Relaxed structures: K4AuCl3

In K4AuCl3, every K atom was replaced by Li, Na or Rb. Each began in the structure of K4AuCl3, and the atoms and the lattice relaxed within its symmetry.

K4AuCl3 (Pm-3m), relaxed in PBEsol (VASP):
{"group": "Pm-3m", "cell": {"a": 6.35}, "sites": [["Au", "1b", 0.5, 0.5, 0.5], ["Cl", "3d", 0, 0, 0.5], ["K", "1a", 0, 0, 0], ["K", "3c", 0, 0.5, 0.5]]}

K4AuCl3 (Pm-3m), relaxed in AM05 (Quantum ESPRESSO):
{"group": "Pm-3m", "cell": {"a": 6.463}, "sites": [["Au", "1b", 0.5, 0.5, 0.5], ["Cl", "3d", 0, 0, 0.5], ["K", "1a", 0, 0, 0], ["K", "3c", 0, 0.5, 0.5]]}

Li4AuCl3 (Pm-3m), relaxed in PBEsol (VASP):
{"group": "Pm-3m", "cell": {"a": 5.155}, "sites": [["Au", "1b", 0.5, 0.5, 0.5], ["Cl", "3d", 0, 0, 0.5], ["Li", "1a", 0, 0, 0], ["Li", "3c", 0, 0.5, 0.5]]}

Li4AuCl3 (Pm-3m), relaxed in r2SCAN (VASP):
{"group": "Pm-3m", "cell": {"a": 5.193}, "sites": [["Au", "1b", 0.5, 0.5, 0.5], ["Cl", "3d", 0, 0, 0.5], ["Li", "1a", 0, 0, 0], ["Li", "3c", 0, 0.5, 0.5]]}

Li4AuCl3 (Pm-3m), relaxed in AM05 (Quantum ESPRESSO):
{"group": "Pm-3m", "cell": {"a": 5.223}, "sites": [["Au", "1b", 0.5, 0.5, 0.5], ["Cl", "3d", 0, 0, 0.5], ["Li", "1a", 0, 0, 0], ["Li", "3c", 0, 0.5, 0.5]]}

Na4AuCl3 (Pm-3m), relaxed in PBEsol (VASP):
{"group": "Pm-3m", "cell": {"a": 5.721}, "sites": [["Au", "1b", 0.5, 0.5, 0.5], ["Cl", "3d", 0, 0, 0.5], ["Na", "1a", 0, 0, 0], ["Na", "3c", 0, 0.5, 0.5]]}

Na4AuCl3 (Pm-3m), relaxed in r2SCAN (VASP):
{"group": "Pm-3m", "cell": {"a": 5.716}, "sites": [["Au", "1b", 0.5, 0.5, 0.5], ["Cl", "3d", 0, 0, 0.5], ["Na", "1a", 0, 0, 0], ["Na", "3c", 0, 0.5, 0.5]]}

Na4AuCl3 (Pm-3m), relaxed in AM05 (Quantum ESPRESSO):
{"group": "Pm-3m", "cell": {"a": 5.833}, "sites": [["Au", "1b", 0.5, 0.5, 0.5], ["Cl", "3d", 0, 0, 0.5], ["Na", "1a", 0, 0, 0], ["Na", "3c", 0, 0.5, 0.5]]}

Rb4AuCl3 (Pm-3m), relaxed in PBEsol (VASP):
{"group": "Pm-3m", "cell": {"a": 6.628}, "sites": [["Au", "1b", 0.5, 0.5, 0.5], ["Cl", "3d", 0, 0, 0.5], ["Rb", "1a", 0, 0, 0], ["Rb", "3c", 0, 0.5, 0.5]]}

Rb4AuCl3 (Pm-3m), relaxed in r2SCAN (VASP):
{"group": "Pm-3m", "cell": {"a": 6.702}, "sites": [["Au", "1b", 0.5, 0.5, 0.5], ["Cl", "3d", 0, 0, 0.5], ["Rb", "1a", 0, 0, 0], ["Rb", "3c", 0, 0.5, 0.5]]}

Rb4AuCl3 (Pm-3m), relaxed in AM05 (Quantum ESPRESSO):
{"group": "Pm-3m", "cell": {"a": 6.758}, "sites": [["Au", "1b", 0.5, 0.5, 0.5], ["Cl", "3d", 0, 0, 0.5], ["Rb", "1a", 0, 0, 0], ["Rb", "3c", 0, 0.5, 0.5]]}

Rb4AuCl3 (Pm-3m), held on the lattice of K4AuCl3, relaxed in HSE06 (VASP):
{"group": "Pm-3m", "cell": {"a": 6.482}, "sites": [["Au", "1b", 0.5, 0.5, 0.5], ["Cl", "3d", 0, 0, 0.5], ["Rb", "1a", 0, 0, 0], ["Rb", "3c", 0, 0.5, 0.5]]}

Rb4AuCl3 (Pm-3m), held on the lattice of K4AuCl3, relaxed in PBEsol (VASP):
{"group": "Pm-3m", "cell": {"a": 6.35}, "sites": [["Au", "1b", 0.5, 0.5, 0.5], ["Cl", "3d", 0, 0, 0.5], ["Rb", "1a", 0, 0, 0], ["Rb", "3c", 0, 0.5, 0.5]]}

Rb4AuCl3 (Pm-3m), held on the lattice of K4AuCl3, relaxed in r2SCAN (VASP):
{"group": "Pm-3m", "cell": {"a": 6.393}, "sites": [["Au", "1b", 0.5, 0.5, 0.5], ["Cl", "3d", 0, 0, 0.5], ["Rb", "1a", 0, 0, 0], ["Rb", "3c", 0, 0.5, 0.5]]}

Rb4AuCl3 (Pm-3m), held on the lattice of K4AuCl3, relaxed in AM05 (Quantum ESPRESSO):
{"group": "Pm-3m", "cell": {"a": 6.463}, "sites": [["Au", "1b", 0.5, 0.5, 0.5], ["Cl", "3d", 0, 0, 0.5], ["Rb", "1a", 0, 0, 0], ["Rb", "3c", 0, 0.5, 0.5]]}
